Relaxed structures: Cu2ZnSnS4

One point defect at a time was put into Cu2ZnSnS4: Cu vacancy; Zn-on-Cu antisite. The perfect cell has 32 atoms. Its lattice was held, and the atoms relaxed.

A neutral Cu vacancy in Cu2ZnSnS4 (I-42m), 32-atom cell, relaxed in r2SCAN (VASP):
{"group": "I-4", "cell": {"a": 7.641, "c": 21.707}, "sites": [["Cu", "2a", 0, 0, 0], ["Cu", "2b", 0, 0, 0.5], ["Cu", "2c", 0, 0.5, 0.25], ["Cu", "4e", 0, 0, 0.2528], ["Cu", "4f", 0, 0.5, 0.5008], ["S", "8g", 0.0064, 0.7509, 0.9409], ["S", "8g", 0.0069, 0.2552, 0.6922], ["S", "8g", 0.0069, 0.7489, 0.4415], ["S", "8g", 0.0072, 0.2488, 0.1913], ["Sn", "8g", 0.2447, 0.751, 0.6266], ["Zn", "8g", 0.2446, 0.249, 0.626]]}

A neutral Cu vacancy in Cu2ZnSnS4 (I-42m), 32-atom cell, relaxed in PBEsol (VASP):
{"group": "I-4", "cell": {"a": 7.601, "c": 21.532}, "sites": [["Cu", "2a", 0, 0, 0], ["Cu", "2b", 0, 0, 0.5], ["Cu", "2c", 0, 0.5, 0.25], ["Cu", "4e", 0, 0, 0.2533], ["Cu", "4f", 0, 0.5, 0.5007], ["S", "8g", 0.0074, 0.2576, 0.6938], ["S", "8g", 0.008, 0.7508, 0.9417], ["S", "8g", 0.0089, 0.2484, 0.1923], ["S", "8g", 0.0089, 0.7492, 0.4422], ["Sn", "8g", 0.2449, 0.7512, 0.6267], ["Zn", "8g", 0.2437, 0.2492, 0.6265]]}

A neutral Cu vacancy in Cu2ZnSnS4 (I-42m), 32-atom cell, relaxed in LDA (CP2K):
{"group": "I-4", "cell": {"a": 7.521, "c": 21.359}, "sites": [["Cu", "2a", 0, 0, 0], ["Cu", "2b", 0, 0, 0.5], ["Cu", "2c", 0, 0.5, 0.25], ["Cu", "4e", 0, 0, 0.2534], ["Cu", "4f", 0, 0.5, 0.5003], ["S", "8g", 0.0067, 0.2596, 0.6943], ["S", "8g", 0.0078, 0.7506, 0.9417], ["S", "8g", 0.0087, 0.2482, 0.1923], ["S", "8g", 0.0089, 0.7495, 0.4419], ["Sn", "8g", 0.2446, 0.7509, 0.6268], ["Zn", "8g", 0.2434, 0.2496, 0.6267]]}

A neutral Zn-on-Cu antisite in Cu2ZnSnS4 (I-42m), 32-atom cell, relaxed in r2SCAN (VASP):
{"group": "I-4", "cell": {"a": 7.641, "c": 21.707}, "sites": [["Cu", "2a", 0, 0, 0], ["Cu", "2b", 0, 0, 0.5], ["Cu", "2c", 0, 0.5, 0.25], ["Cu", "4e", 0, 0, 0.2481], ["Cu", "4f", 0, 0.5, 0.001], ["S", "8g", 0.01, 0.2456, 0.6907], ["S", "8g", 0.0107, 0.7512, 0.4418], ["S", "8g", 0.0122, 0.7492, 0.9426], ["S", "8g", 0.0126, 0.251, 0.1919], ["Sn", "8g", 0.244, 0.7513, 0.1235], ["Zn", "2d", 0, 0.5, 0.75], ["Zn", "8g", 0.247, 0.2498, 0.1239]]}

A neutral Zn-on-Cu antisite in Cu2ZnSnS4 (I-42m), 32-atom cell, relaxed in PBEsol (VASP):
{"group": "I-4", "cell": {"a": 7.601, "c": 21.532}, "sites": [["Cu", "2a", 0, 0, 0], ["Cu", "2b", 0, 0, 0.5], ["Cu", "2c", 0, 0.5, 0.25], ["Cu", "4e", 0, 0, 0.248], ["Cu", "4f", 0, 0.5, 0.0009], ["S", "8g", 0.0109, 0.2445, 0.6912], ["S", "8g", 0.0122, 0.7511, 0.4427], ["S", "8g", 0.0138, 0.7492, 0.9435], ["S", "8g", 0.0139, 0.2512, 0.1927], ["Sn", "8g", 0.2436, 0.7514, 0.1233], ["Zn", "2d", 0, 0.5, 0.75], ["Zn", "8g", 0.2473, 0.2497, 0.1241]]}

A neutral Zn-on-Cu antisite in Cu2ZnSnS4 (I-42m), 32-atom cell, relaxed in LDA (CP2K):
{"group": "I-4", "cell": {"a": 7.521, "c": 21.359}, "sites": [["Cu", "2a", 0, 0, 0], ["Cu", "2b", 0, 0, 0.5], ["Cu", "2c", 0, 0.5, 0.25], ["Cu", "4e", 0, 0, 0.2479], ["Cu", "4f", 0, 0.5, 0.0009], ["S", "8g", 0.0112, 0.7511, 0.4426], ["S", "8g", 0.0116, 0.2442, 0.6913], ["S", "8g", 0.0127, 0.7492, 0.9434], ["S", "8g", 0.014, 0.2514, 0.1926], ["Sn", "8g", 0.244, 0.7515, 0.1237], ["Zn", "2d", 0, 0.5, 0.75], ["Zn", "8g", 0.2472, 0.2497, 0.1237]]}
